MgZrCo2 (Fm-3m)

The starting structure is a calculated one from the Alexandria database (agm002160389).

Method
r2SCAN: meta-GGA DFT (our DFT code), gave the structure
HSE06: hybrid DFT (our DFT code), at the r2SCAN geometry
PBEsol: plane-wave DFT (our DFT code), relaxed for itself
HSEsol+SOC: hybrid DFT (our DFT code), at the r2SCAN geometry

Computing times, on virtual CPUs of a shared Intel Xeon server
Method | k-points | One run
r2SCAN (our DFT code) | 11×11×11 | 29 s on 1 CPU
r2SCAN (VASP) | 11×11×11 | not given
PBEsol (our DFT code) | 11×11×11 | 31 s on 1 CPU
v2-sregTM (VASP) | 11×11×11 | not given
r2SCAN+rVV10 (our DFT code) | 11×11×11 | 46 s on 1 CPU
HSE06 (our DFT code) | 10×10×10 | 41 s on 6 CPUs
HSEsol+SOC (our DFT code) | 10×10×10 | 2.4 min on 16 CPUs
PBEsol+DMFT (w2dynamics) | 10×10×10 | not given
One run is the wall time to compute the 4-atom cell from scratch, at fixed geometry with those k-points, plus any analysis of its bands, orbitals and charges, which differs between methods. DMFT's k-points and times are for primitive cells, which can have fewer atoms, and one run covers its bands and all the iterations of its loop.

The properties listed below are for a state with no moment on Co. HSE06 tends to make a metal's bands too wide and its moments too large, so a GGA is often nearer to measurement. HSEsol+SOC tends to make a metal's bands too wide and its moments too large, so a GGA is often nearer to measurement. HSEsol is HSE06's screened hybrid on PBEsol in place of PBE. The density of states is a broadened average over interpolated bands, and can be 20% or more from the value at the Fermi level itself.

Structure
The crystal is cubic (Fm-3m). Its primitive cell in JSON:
{"lattice_angstrom": [[0.0, 3.0627, 3.0627], [3.0627, 0.0, 3.0627], [3.0627, 3.0627, 0.0]], "species": ["Mg", "Co", "Co", "Zr"], "fractional": [[0.0, 0.0, 0.0], [0.25, 0.25, 0.25], [0.75, 0.75, 0.75], [0.5, 0.5, 0.5]]}

Properties
Property | Method and value
Formation energy (eV/atom) | r2SCAN gives −0.075, PBEsol gives −0.177
Volume per atom (Å³) | r2SCAN gives 14.36, PBEsol gives 14.11
Bulk modulus (GPa) | PBEsol gives 145
Density of states at E_F (states/eV per atom) | r2SCAN gives 0.29, HSE06 gives 0.13, PBEsol gives 0.41, HSEsol+SOC gives 0.13
Shear modulus (GPa) | PBEsol gives 72
Debye temperature from elasticity (K) | PBEsol gives 444
Highest phonon at Γ (cm⁻¹) | PBEsol gives 324

It has no band gap in r2SCAN, and the states at the Fermi level are mainly Co d. It has none in HSE06 or HSEsol+SOC either. The force field EAM disagrees on the volume per atom, giving 16.04 Å³. Dynamical mean-field theory (PBEsol+DMFT in w2dynamics; U = 7.3 eV and J = 0.88 eV on Co d) describes the paramagnet at 600 K. Such results depend on U and J. The paramagnet is a Fermi liquid. It has a mass enhancement of 1.4 and no large unscreened d moment.

Stability
At 0 K, PBEsol finds no imaginary vibration at the zone centre.